Computed properties of Ba3LaAg4 (R-3m)

This crystal was built from Ca3LaAg4 (R-3m) by replacing Ca by Ba.

How was it computed?
We optimised the atoms and lattice with plane-wave r2SCAN in VASP, keeping the symmetry. For comparison we relaxed it with PBEsol (VASP) and the machine-learned potential PET-OMAD-S.

Computing times, on virtual CPUs of a shared Intel Xeon server
Method | k-points | One run
r2SCAN (VASP) | 8×8×8 | not given
r2SCAN (GPAW) | 8×8×8 | 32 min on 8 CPUs
PBEsol (VASP) | 8×8×8 | not given
PET-OMAD-S | n/a | under 1 s on 1 CPU
One run is the wall time to compute the 8-atom cell from scratch, at fixed geometry with those k-points, plus any analysis of its bands, orbitals and charges, which differs between methods.

The density of states is a broadened average over interpolated bands, and can be 20% or more from the value at the Fermi level itself.

Where are the atoms?
The crystal is trigonal (R-3m). Its primitive cell in JSON:
{"lattice_angstrom": [[-5.6284, 0.0, 0.0], [2.8142, -4.8744, 0.0], [2.8142, 1.6248, 9.3417]], "species": ["Ba", "Ba", "Ba", "Ag", "Ag", "Ag", "Ag", "La"], "fractional": [[0.0, 0.0, 0.0], [0.501, 0.2505, 0.7515], [0.499, 0.7495, 0.2485], [0.2647, 0.1323, 0.397], [0.7353, 0.8677, 0.603], [0.7644, 0.3822, 0.1466], [0.2356, 0.6178, 0.8534], [0.0, 0.5, 0.5]]}

What does the calculation predict?
Formation energy (eV/atom): r2SCAN gives −0.211, PBEsol gives −0.176, PET-OMAD-S gives −0.161
Volume per atom (Å³): r2SCAN gives 32.04, PBEsol gives 30.22, PET-OMAD-S gives 30.58
Bulk modulus (GPa): PET-OMAD-S gives 31
Density of states at E_F (states/eV per atom): r2SCAN gives 0.92, PBEsol gives 0.94

It has no band gap in r2SCAN.

What is known of its stability?
At 0 K, PET-OMAD-S finds no imaginary vibration in a supercell of 32 atoms.